Ag2AlSbSe4 (Cmme)

This crystal was derived from Ag2InSbSe4 (I-4m2) by rearranging the Ag and Sb atoms into a pattern of space group Cmme, then replacing In by Al.

VASP relaxed the cell in r2SCAN, with PBE PAW potentials (Al, Se, Ag, Sb), a 450 eV cutoff, Gaussian smearing of 0.1 eV. A copy was also relaxed with PBEsol (VASP) and the machine-learned potential PET-MAD-S 1.6.

Computing times, on virtual CPUs of a shared AMD EPYC server
Method | k-points | One run
r2SCAN (VASP) | 5×5×4 | not given
r2SCAN (GPAW) | 5×5×4 | 22 min on 8 CPUs
PBEsol (VASP) | 5×5×4 | not given
PET-MAD-S 1.6 | n/a | under 1 s on 1 CPU
One run is the wall time to compute the 16-atom cell from scratch, at fixed geometry with those k-points, plus any analysis of its bands, orbitals and charges, which differs between methods.

A machine-learned potential finds that this structure, once disturbed, distorts and gains at least 62 meV per atom. The density of states is a broadened average over interpolated bands, and can be 20% or more from the value at the Fermi level itself.

The crystal is orthorhombic (Cmme). Its primitive cell in POSCAR format:
Ag2AlSbSe4
1.0
-2.7966 2.7966 -5.6711
2.7966 -2.7966 -5.6711
-5.5792 -5.5792 0
Se Ag Sb Al
8 4 2 2
Direct
0.718 0.718 0.995
0.218 0.218 0.505
0.282 0.282 0.995
0.782 0.782 0.505
0.25 0.75 0.75
0.75 0.25 0.25
0.75 0.25 0.75
0.25 0.75 0.25
0 0 0.9956
0.5 0.5 0.5044
0.5 0 0.75
0 0.5 0.75
0 0.5 0.25
0.5 0 0.25
0.5 0.5 0.9834
0 0 0.5166

At 0 K, PET-MAD-S 1.6 finds it unstable, with imaginary vibration at the zone centre (down to 161i cm⁻¹).

Property | Method and value
Formation energy (eV/atom) | r2SCAN gives −0.349, PBEsol gives −0.294, PET-MAD-S 1.6 gives −0.350
Volume per atom (Å³) | r2SCAN gives 22.12, PBEsol gives 21.34, PET-MAD-S 1.6 gives 22.25
Bulk modulus (GPa) | PET-MAD-S 1.6 gives 64
Density of states within 0.4 eV of E_F (states/eV per atom) | r2SCAN gives 0.16, PBEsol gives 0.20

It has no band gap in r2SCAN, and the states at the Fermi level are mainly Se p and Ag d.